Relaxed structures: CsRbCa2Bi2

In CsRbCa2Bi2, every Bi atom was replaced by As or Sb. Each began in the structure of CsRbCa2Bi2, and the atoms and the lattice relaxed within its symmetry.

CsRbCa2Bi2 (P4mm), relaxed in BLYP:
{"group": "P4mm", "cell": {"a": 5.599, "c": 9.093}, "sites": [["Bi", "1a", 0, 0, 0.4455], ["Bi", "1b", 0.5, 0.5, 0.8259], ["Ca", "2c", 0, 0.5, 0.6353], ["Cs", "1a", 0, 0, 0.0017], ["Rb", "1b", 0.5, 0.5, 0.277]]}

CsRbCa2Bi2 (P4mm), relaxed in r2SCAN+SOC:
{"group": "P4mm", "cell": {"a": 5.491, "c": 8.827}, "sites": [["Bi", "1a", 0, 0, 0.4435], ["Bi", "1b", 0.5, 0.5, 0.8292], ["Ca", "2c", 0, 0.5, 0.6357], ["Cs", "1a", 0, 0, 0.0021], ["Rb", "1b", 0.5, 0.5, 0.2745]]}

CsRbCa2As2 (P4mm), relaxed in r2SCAN+SOC:
{"group": "P4mm", "cell": {"a": 5.166, "c": 8.128}, "sites": [["As", "1a", 0, 0, 0.4568], ["As", "1b", 0.5, 0.5, 0.8165], ["Ca", "2c", 0, 0.5, 0.6359], ["Cs", "1a", 0, 0, 0.0104], ["Rb", "1b", 0.5, 0.5, 0.2653]]}

CsRbCa2Sb2 (P4mm), relaxed in BLYP:
{"group": "P4mm", "cell": {"a": 5.513, "c": 8.909}, "sites": [["Ca", "2c", 0, 0.5, 0.6354], ["Cs", "1a", 0, 0, 0.0033], ["Rb", "1b", 0.5, 0.5, 0.275], ["Sb", "1a", 0, 0, 0.4493], ["Sb", "1b", 0.5, 0.5, 0.8223]]}

CsRbCa2Sb2 (P4mm), relaxed in r2SCAN+SOC:
{"group": "P4mm", "cell": {"a": 5.422, "c": 8.667}, "sites": [["Ca", "2c", 0, 0.5, 0.6359], ["Cs", "1a", 0, 0, 0.0026], ["Rb", "1b", 0.5, 0.5, 0.2734], ["Sb", "1a", 0, 0, 0.447], ["Sb", "1b", 0.5, 0.5, 0.8259]]}

CsRbCa2Sb2 (P4mm), held on the lattice of CsRbCa2Bi2, relaxed in r2SCAN:
{"group": "P4mm", "cell": {"a": 5.495, "c": 8.826}, "sites": [["Ca", "2c", 0, 0.5, 0.6356], ["Cs", "1a", 0, 0, 0.0012], ["Rb", "1b", 0.5, 0.5, 0.2765], ["Sb", "1a", 0, 0, 0.4508], ["Sb", "1b", 0.5, 0.5, 0.821]]}

CsRbCa2Sb2 (P4mm), held on the lattice of CsRbCa2Bi2, relaxed in r2SCAN+SOC:
{"group": "P4mm", "cell": {"a": 5.491, "c": 8.827}, "sites": [["Ca", "2c", 0, 0.5, 0.6356], ["Cs", "1a", 0, 0, 0.0014], ["Rb", "1b", 0.5, 0.5, 0.2764], ["Sb", "1a", 0, 0, 0.4507], ["Sb", "1b", 0.5, 0.5, 0.8211]]}
